Relaxed structures: Mg4Bi2N

Films of Mg4Bi2N with (100) faces were cut to different thicknesses. Each has the bulk's composition, and bare surfaces. Indices refer to the conventional cell of the ordered crystal (I4/mmm). The in-plane lattice was held at the bulk's, and all atoms relaxed.

The (100) surface of Mg4Bi2N (I4/mmm), 4.3 Å film, relaxed in r2SCAN (VASP):
14
Lattice="14.9756 0 0 0 4.3502 0 0 0 15.1703" pbc="T T F"
Bi 2.35 2.175 6.106
Bi 12.626 2.175 6.106
Mg 0 0 6.163
N 7.488 2.175 6.849
Mg 7.488 0 6.964
Mg 5.378 2.175 6.971
Mg 9.598 2.175 6.971
Mg 2.11 0 8.2
Mg 12.866 0 8.2
Mg 0 2.175 8.206
N 0 0 8.322
Mg 7.488 2.175 9.007
Bi 5.138 0 9.065
Bi 9.838 0 9.065

The (100) surface of Mg4Bi2N (I4/mmm), 4.3 Å film, relaxed in PBEsol (VASP):
14
Lattice="14.9825 0 0 0 4.3406 0 0 0 15.1703" pbc="T T F"
Bi 2.341 2.17 6.143
Bi 12.642 2.17 6.143
Mg 0 0 6.189
N 7.491 2.17 6.809
Mg 7.491 0 6.917
Mg 5.377 2.17 6.928
Mg 9.606 2.17 6.928
Mg 2.115 0 8.242
Mg 12.868 0 8.242
Mg 0 2.17 8.253
N 0 0 8.362
Bi 5.15 0 9.027
Bi 9.832 0 9.027
Mg 7.491 2.17 8.982

The (100) surface of Mg4Bi2N (I4/mmm), 6.5 Å film, relaxed in r2SCAN (VASP):
21
Lattice="14.9756 0 0 0 4.3502 0 0 0 17.3407" pbc="T T F"
Bi 2.291 2.175 6.26
Bi 12.685 2.175 6.26
Mg 0 0 6.536
N 7.488 2.175 6.533
Mg 7.488 0 6.62
Mg 5.333 2.175 6.645
Mg 9.643 2.175 6.645
N 0 0 8.67
Mg 2.131 0 8.67
Bi 5.14 0 8.67
Bi 9.836 0 8.67
Mg 12.844 0 8.67
Mg 0 2.175 8.67
Mg 7.488 2.175 8.67
Mg 7.488 0 10.721
Mg 5.333 2.175 10.696
Mg 9.643 2.175 10.696
Mg 0 0 10.805
N 7.488 2.175 10.808
Bi 2.291 2.175 11.081
Bi 12.685 2.175 11.081

The (100) surface of Mg4Bi2N (I4/mmm), 6.5 Å film, relaxed in PBEsol (VASP):
21
Lattice="14.9825 0 0 0 4.3406 0 0 0 17.3407" pbc="T T F"
Bi 2.301 2.17 6.303
Bi 12.682 2.17 6.303
Mg 0 0 6.527
N 7.491 2.17 6.525
Mg 7.491 0 6.601
Mg 5.337 2.17 6.615
Mg 9.645 2.17 6.615
N 0 0 8.67
Mg 2.132 0 8.67
Bi 5.128 0 8.67
Bi 9.855 0 8.67
Mg 12.851 0 8.67
Mg 0 2.17 8.67
Mg 7.491 2.17 8.67
Mg 7.491 0 10.739
Mg 5.337 2.17 10.725
Mg 9.645 2.17 10.725
Mg 0 0 10.814
N 7.491 2.17 10.816
Bi 2.301 2.17 11.037
Bi 12.682 2.17 11.037

The (100) surface of Mg4Bi2N (I4/mmm), 8.7 Å film, relaxed in r2SCAN (VASP):
28
Lattice="14.9756 0 0 0 4.3502 0 0 0 19.511" pbc="T T F"
Bi 2.299 2.175 6.282
Bi 12.676 2.175 6.282
Mg 0 0 6.48
N 7.488 2.175 6.571
Mg 7.488 0 6.667
Mg 5.386 2.175 6.655
Mg 9.589 2.175 6.655
N 0 0 8.642
Mg 2.138 0 8.553
Bi 5.126 0 8.629
Bi 9.85 0 8.629
Mg 12.837 0 8.553
Mg 0 2.175 8.564
Mg 7.488 2.175 8.767
Mg 0 0 10.744
Mg 7.488 0 10.947
Bi 2.362 2.175 10.882
N 7.488 2.175 10.869
Bi 12.614 2.175 10.882
Mg 5.35 2.175 10.958
Mg 9.626 2.175 10.958
Mg 0 2.175 12.844
N 0 0 12.94
Mg 2.102 0 12.856
Mg 12.874 0 12.856
Mg 7.488 2.175 13.031
Bi 5.189 0 13.229
Bi 9.787 0 13.229

The (100) surface of Mg4Bi2N (I4/mmm), 8.7 Å film, relaxed in PBEsol (VASP):
28
Lattice="14.9825 0 0 0 4.3406 0 0 0 19.511" pbc="T T F"
Bi 2.309 2.17 6.317
Bi 12.673 2.17 6.317
Mg 0 0 6.476
Mg 5.381 2.17 6.626
N 7.491 2.17 6.561
Mg 9.602 2.17 6.626
Mg 7.491 0 6.655
Mg 2.137 0 8.559
Bi 5.109 0 8.631
Bi 9.873 0 8.631
Mg 12.845 0 8.559
Mg 0 2.17 8.576
N 0 0 8.652
Mg 7.491 2.17 8.756
Mg 0 0 10.755
Mg 7.491 0 10.935
Bi 2.382 2.17 10.88
N 7.491 2.17 10.859
Bi 12.6 2.17 10.88
Mg 5.354 2.17 10.952
Mg 9.629 2.17 10.952
N 0 0 12.95
Mg 2.111 0 12.885
Mg 12.872 0 12.885
Mg 0 2.17 12.856
Mg 7.491 2.17 13.035
Bi 5.182 0 13.194
Bi 9.8 0 13.194

The (100) surface of Mg4Bi2N (I4/mmm), 10.9 Å film, relaxed in r2SCAN (VASP):
35
Lattice="14.9756 0 0 0 4.3502 0 0 0 21.6813" pbc="T T F"
Bi 2.301 2.175 6.272
Bi 12.675 2.175 6.272
Mg 0 0 6.524
N 7.488 2.175 6.546
Mg 7.488 0 6.64
Mg 5.364 2.175 6.641
Mg 9.611 2.175 6.641
Mg 2.122 0 8.596
Bi 5.151 0 8.625
Bi 9.825 0 8.625
Mg 12.854 0 8.596
N 0 0 8.666
Mg 0 2.175 8.659
Mg 7.488 2.175 8.724
Mg 0 0 10.841
Mg 7.488 0 10.841
Bi 2.329 2.175 10.841
Mg 5.317 2.175 10.841
N 7.488 2.175 10.841
Mg 9.659 2.175 10.841
Bi 12.647 2.175 10.841
N 0 0 13.015
Mg 0 2.175 13.023
Mg 7.488 2.175 12.957
Mg 2.122 0 13.085
Bi 5.151 0 13.056
Bi 9.825 0 13.056
Mg 12.854 0 13.085
Mg 7.488 0 15.042
Mg 5.364 2.175 15.041
Mg 9.611 2.175 15.041
N 7.488 2.175 15.135
Mg 0 0 15.157
Bi 2.301 2.175 15.409
Bi 12.675 2.175 15.409

The (100) surface of Mg4Bi2N (I4/mmm), 10.9 Å film, relaxed in PBEsol (VASP):
35
Lattice="14.9825 0 0 0 4.3406 0 0 0 21.6813" pbc="T T F"
Bi 2.311 2.17 6.317
Bi 12.671 2.17 6.317
Mg 0 0 6.518
N 7.491 2.17 6.544
Mg 7.491 0 6.633
Mg 5.362 2.17 6.623
Mg 9.621 2.17 6.623
Mg 2.126 0 8.599
Bi 5.133 0 8.633
Bi 9.85 0 8.633
Mg 12.857 0 8.599
N 0 0 8.673
Mg 0 2.17 8.661
Mg 7.491 2.17 8.722
Mg 0 0 10.841
Mg 7.491 0 10.841
Bi 2.347 2.17 10.841
Mg 5.319 2.17 10.841
N 7.491 2.17 10.841
Mg 9.664 2.17 10.841
Bi 12.635 2.17 10.841
N 0 0 13.008
Bi 5.133 0 13.048
Bi 9.85 0 13.048
Mg 0 2.17 13.021
Mg 7.491 2.17 12.96
Mg 2.126 0 13.082
Mg 12.857 0 13.082
Mg 7.491 0 15.048
Mg 5.362 2.17 15.059
N 7.491 2.17 15.137
Mg 9.621 2.17 15.059
Mg 0 0 15.164
Bi 2.311 2.17 15.364
Bi 12.671 2.17 15.364
